Relaxed structures: Al7PSb6

In Al7PSb6, one Al atom in 14 (site 1 of 4) was replaced by B or Zn. All runs used one cell of 28 atoms, in which the atoms and the lattice relaxed.

B substituting for Al (site 1 of 4) in Al7PSb6 (I-4m2), 1 in 14, relaxed in r2SCAN:
28
Lattice="4.2548 4.2547 0 4.2548 -4.2548 0 2.1274 2.1274 -20.9963" pbc="T T T"
Al 2.127 2.127 -20.838
Al 6.382 2.127 -20.839
Sb 4.255 1.92 -19.255
Sb 8.509 2.335 -19.255
B 4.255 0 -17.898
Al 4.255 4.255 -17.9
Sb 6.177 0 -16.543
Sb 6.588 4.255 -16.543
Al 2.127 2.127 -14.959
Al 6.382 2.127 -14.958
Sb 8.51 2.082 -13.384
Sb 4.254 2.173 -13.384
Al 4.255 0 -11.849
Al 4.255 4.255 -11.771
P 2.142 -0.002 -10.561
P 6.367 0.002 -10.561
Al 2.127 2.127 -9.317
Al 6.382 2.127 -9.307
Sb 4.261 -2.133 -7.738
Sb 4.249 2.133 -7.738
Al 4.255 0 -6.169
Al 4.255 4.255 -6.159
Sb 2.13 -0.027 -4.583
Sb 6.379 0.027 -4.583
Al 2.127 2.127 -3.056
Al 6.382 2.127 -2.951
Sb 4.309 -2.128 -1.423
Sb 4.201 2.128 -1.423

B substituting for Al (site 1 of 4) in Al7PSb6 (I-4m2), 1 in 14, relaxed in PBEsol:
28
Lattice="4.2418 4.2422 0 4.2419 -4.2423 0 2.1209 2.1211 -20.898" pbc="T T T"
Al 2.121 2.121 -20.73
Al 6.363 2.121 -20.732
Sb 4.242 1.901 -19.153
Sb 8.483 2.341 -19.153
B 4.242 0 -17.811
Al 4.242 4.242 -17.815
Sb 6.147 0 -16.472
Sb 6.579 4.242 -16.472
Al 2.121 2.121 -14.894
Al 6.363 2.121 -14.892
Sb 8.485 2.07 -13.322
Sb 4.241 2.173 -13.322
Al 4.242 0 -11.8
Al 4.242 4.242 -11.705
P 2.14 -0.003 -10.516
P 6.344 0.003 -10.516
Al 2.121 2.121 -9.286
Al 6.363 2.121 -9.271
Sb 4.25 -2.128 -7.708
Sb 4.233 2.128 -7.708
Al 4.242 0 -6.146
Al 4.242 4.242 -6.131
Sb 2.125 -0.036 -4.561
Sb 6.359 0.036 -4.561
Al 2.121 2.121 -3.053
Al 6.363 2.121 -2.919
Sb 4.306 -2.122 -1.41
Sb 4.178 2.122 -1.41

Zn substituting for Al (site 1 of 4) in Al7PSb6 (I-4m2), 1 in 14, spin-polarized, relaxed in r2SCAN:
28
Lattice="4.2738 4.2611 0 4.2737 -4.2611 0 2.1369 2.1305 -21.4621" pbc="T T T"
Al 2.137 2.131 -21.459
Al 6.411 2.131 -21.458
Sb 4.274 2.108 -19.881
Sb 8.548 2.154 -19.881
Zn 4.274 0 -18.287
Al 4.274 4.261 -18.283
Sb 6.384 0 -16.719
Sb 6.437 4.261 -16.719
Al 2.137 2.131 -15.128
Al 6.411 2.131 -15.128
Sb 4.274 2.127 -13.545
Sb 8.547 2.135 -13.545
Al 4.274 0 -11.965
Al 4.274 4.261 -11.972
P 2.135 0 -10.723
P 6.412 0 -10.723
Al 2.137 2.131 -9.478
Al 6.411 2.131 -9.48
Sb 4.273 -2.13 -7.909
Sb 4.274 2.13 -7.909
Al 4.274 0 -6.336
Al 4.274 4.261 -6.337
Sb 2.137 0.002 -4.759
Sb 6.411 -0.002 -4.759
Al 2.137 2.131 -3.171
Al 6.411 2.131 -3.181
Sb 4.269 -2.13 -1.598
Sb 4.279 2.13 -1.598

Zn substituting for Al (site 1 of 4) in Al7PSb6 (I-4m2), 1 in 14, spin-polarized, relaxed in PBEsol:
28
Lattice="4.2587 4.2455 0 4.2587 -4.2455 0 2.1294 2.1228 -21.3859" pbc="T T T"
Al 2.129 2.123 -21.376
Al 6.388 2.123 -21.376
Sb 4.259 2.091 -19.799
Sb 8.517 2.154 -19.799
Zn 4.259 0 -18.22
Al 4.259 4.246 -18.215
Sb 6.354 0 -16.666
Sb 6.423 4.246 -16.666
Al 2.129 2.123 -15.074
Al 6.388 2.123 -15.074
Sb 4.259 2.119 -13.496
Sb 8.517 2.126 -13.496
Al 4.259 0 -11.918
Al 4.259 4.246 -11.925
P 2.128 0 -10.688
P 6.39 0 -10.688
Al 2.129 2.123 -9.454
Al 6.388 2.123 -9.455
Sb 4.258 -2.122 -7.887
Sb 4.259 2.122 -7.887
Al 4.259 0 -6.317
Al 4.259 4.246 -6.319
Sb 2.129 0.002 -4.744
Sb 6.388 -0.002 -4.744
Al 2.129 2.123 -3.159
Al 6.388 2.123 -3.168
Sb 4.254 -2.123 -1.588
Sb 4.263 2.123 -1.588
